Computed properties of Nb3V2Ru3 (Amm2)

Nb3V2Ru3 was built from V5Ru3 (Cmmm) by replacing 60% of the V by Nb in an ordered pattern.

Method
The geometry is from r2SCAN (VASP, 500 eV cutoff) under symmetry constraints. Single-point runs followed with TPSS (VASP). Values from PBEsol (VASP) and the machine-learned potential PET-OMat-S follow a separate relaxation.

Computing times, on virtual CPUs of a shared Intel Xeon server
Method | k-points | One run
r2SCAN (VASP) | 8×8×9 | not given
r2SCAN (GPAW) | 8×8×9 | 4.9 min on 8 CPUs
PBEsol (VASP) | 8×8×9 | not given
MS-PBEl (VASP) | 8×8×9 | not given
TPSS (VASP) | 8×8×9 | not given
PET-OMat-S | n/a | under 1 s on 1 CPU
One run is the wall time to compute the 8-atom cell from scratch, at fixed geometry with those k-points, plus any analysis of its bands, orbitals and charges, which differs between methods.

The density of states is a broadened average over interpolated bands, and can be 20% or more from the value at the Fermi level itself.

Structure
data_Nb3V2Ru3
_symmetry_space_group_name_H-M 'Amm2'
_symmetry_Int_Tables_number 38
_cell_length_a 4.398
_cell_length_b 8.818
_cell_length_c 6.236
_cell_angle_alpha 90
_cell_angle_beta 90
_cell_angle_gamma 90
loop_
_atom_site_label
_atom_site_fract_x
_atom_site_fract_y
_atom_site_fract_z
V1 0 0 0.0056
Nb1 0 0.2455 0.2511
V2 0.5 0 0.2384
Nb2 0.5 0 0.7543
Ru1 0 0 0.4995
Ru2 0.5 0.2476 0.5

Properties
Property | Method and value
Formation energy (eV/atom) | r2SCAN gives −0.289, PBEsol gives −0.227, PET-OMat-S gives −0.211
Volume per atom (Å³) | r2SCAN gives 15.12, PBEsol gives 14.79, PET-OMat-S gives 15.41
Bulk modulus (GPa) | PET-OMat-S gives 220
Density of states within 0.4 eV of E_F (states/eV per atom) | r2SCAN gives 0.86, PBEsol gives 0.93, TPSS gives 0.95

It has no band gap in r2SCAN, and the states at the Fermi level are mainly V d, Ru d and Nb d.

Stability
At 0 K, PET-OMat-S finds no imaginary vibration in a supercell of 64 atoms. Its r2SCAN energy of mixing from V5Ru3 and Nb5Ru3 in the Cmmm structure is +33 meV/atom.